Crystal record: WHf2ReS5Se3 (Pm)

This crystal was derived from WMo3S5Se3 (Pm; itself made from MoS2 by substitution) by replacing 66.7% of the Mo by Hf in an ordered pattern, then replacing Mo by Re.

r2SCAN+D3(BJ): meta-GGA DFT (our DFT code), gave the structure
PBE+D3(BJ): plane-wave DFT (our DFT code), relaxed for itself
rev-vdW-DF2: plane-wave DFT (VASP), at the r2SCAN+D3(BJ) geometry

Computing times, on virtual CPUs of a shared Intel Xeon (Granite Rapids) server
Method | k-points | One run
r2SCAN+D3(BJ) (our DFT code) | 5×9×3 | 2.9 min on 4 CPUs
r2SCAN+D3(BJ) (VASP) | 5×9×3 | not given
PBE+D3(BJ) (our DFT code) | 5×9×3 | 2.8 min on 2 CPUs
rev-vdW-DF2 (VASP) | 5×9×3 | not given
r2SCAN (our DFT code) | 5×9×3 | 4.9 min on 1 CPU
One run is the wall time to compute the 12-atom cell from scratch, at fixed geometry with those k-points, plus any analysis of its bands, orbitals and charges, which differs between methods.

The density of states is a broadened average over interpolated bands, and can be 20% or more from the value at the Fermi level itself. The formation energy's elemental references include the S8 molecule.

Formation energy (eV/atom): r2SCAN+D3(BJ) gives −1.045, PBE+D3(BJ) gives −0.949
Volume per atom (Å³): r2SCAN+D3(BJ) gives 20.71, PBE+D3(BJ) gives 20.05
Density of states within 0.4 eV of E_F (states/eV per atom): r2SCAN+D3(BJ) gives 0.35, PBE+D3(BJ) gives 0.42, rev-vdW-DF2 gives 0.41

It has no band gap in r2SCAN+D3(BJ).

The crystal is monoclinic (Pm). Its primitive cell in extended XYZ format, in Å:
12
Lattice="0 5.8921 0.0324 3.3391 0 0 0 -0.1711 -12.6346" pbc="T T T"
S 1.67 1.703 -7.946
S 0 0.901 -4.821
S 1.67 1.718 -10.938
S 0 0.911 -1.615
S 1.67 3.985 -4.652
Se 0 4.839 -7.715
Se 0 4.86 -11.13
Se 1.67 3.97 -1.526
Hf 1.67 1.837 -3.222
Hf 1.67 3.792 -9.428
Re 0 0.841 -9.445
W 0 4.969 -3.175